Crystal record: GdNd4Ru8Pb15 (Pm)

The starting structure is that of Nd5Rh8Sn15 (Pm), with the Nd on one of its sites replaced by Gd, Sn replaced by Pb, and Rh replaced by Ru.

VASP relaxed the atoms and the lattice in PBE+U, with PBE PAW potentials (Ru_pv, Nd_3, Gd, Pb_d), a 520 eV cutoff, Gaussian smearing of 0.1 eV, U = 6 eV on Gd f and 4×6×2 k-points along the computed cell's own vectors. The spins are collinear and spin–orbit coupling is left out, so no moment has an orbital part. An atom's moment is the part within a sphere round it, so the atoms' moments needn't add up to the cell's.

Computing times, on virtual CPUs of a shared Intel Xeon server
Method | k-points | Work | Runs | Total CPU time
PBE+U (VASP) | 4×6×2 | 1 cell of 28 atoms, relaxed | 4 | 45 h
A total includes any relaxation, mostly from another method's geometry, and further runs for band edges, spin states, other properties or references, whose cells and meshes can differ.

The 4f electrons of Nd are frozen in the core, as in Nd³⁺, so no computed moment includes theirs. By Hund's rules the free ion has 3.27 μB, from spin and orbit together, and a crystal's field can lower that. The PBE+U formation energy is against the pure elements, each relaxed by the same method, and has no fitted corrections. In a test on known compounds, such values lay typically 0.05 eV per atom from measured enthalpies, and over 0.18 in one case of ten. It doesn't show whether the crystal is stable against other compounds.

Net spin moment of the 28-atom cell, without the 4f electrons of Nd: PBE+U gives 7.10 μB
Formation energy: PBE+U gives −0.009 eV/atom
Volume: PBE+U gives 23.88 Å³ per atom

In PBE+U the state given has parallel spins, and no gap or one of under 0.1 eV. Its spins started with sizes of 7 μB on Gd. The crystal was relaxed from a start with parallel spins. No other order was tried, so the true one is left open. The relaxation kept the symmetry of the atoms and their starting spins. Any distortions of under 0.02 Å were then averaged out.

The crystal is monoclinic (Pm). Its 28-atom cell in fractional coordinates:
a, b, c = 7.578, 4.567, 19.325 Å; α, β, γ = 90°, 89.42°, 90°
Ru 0.2267 0 0.0374
Ru 0.2546 0 0.5384
Ru 0.7656 0.5 0.9577
Ru 0.7447 0.5 0.4644
Ru 0.0173 0 0.2837
Ru 0.4865 0 0.7838
Ru 0.9901 0.5 0.7139
Ru 0.5189 0.5 0.2203
Nd 0.0056 0.5 0.1451
Nd 0.9955 0 0.853
Nd 0.5054 0 0.3577
Nd 0.4887 0.5 0.0693
Gd 0.4993 0.5 0.6455
Pb 0.7223 0 0.1947
Pb 0.7793 0 0.6917
Pb 0.2792 0.5 0.8067
Pb 0.2219 0.5 0.3076
Pb 0.8501 0 0.0313
Pb 0.6338 0 0.5336
Pb 0.1378 0.5 0.9672
Pb 0.3647 0.5 0.4692
Pb 0.298 0 0.1805
Pb 0.2096 0 0.6818
Pb 0.7041 0.5 0.8159
Pb 0.8006 0.5 0.3201
Pb 0.0035 0.5 0.5688
Pb 0.4984 0 0.9299
Pb 0.9976 0 0.431

Spin moments in μB, without the 4f electrons of Nd, in the same order of atoms:
PBE+U: 0.00 −0.03 0.00 −0.02 0.00 −0.03 −0.06 0.00 0.00 0.00 0.00 0.00 6.93 0.00 −0.01 0.00 0.00 0.00 −0.01 0.00 0.00 0.00 0.00 0.00 0.00 0.00 0.00 0.00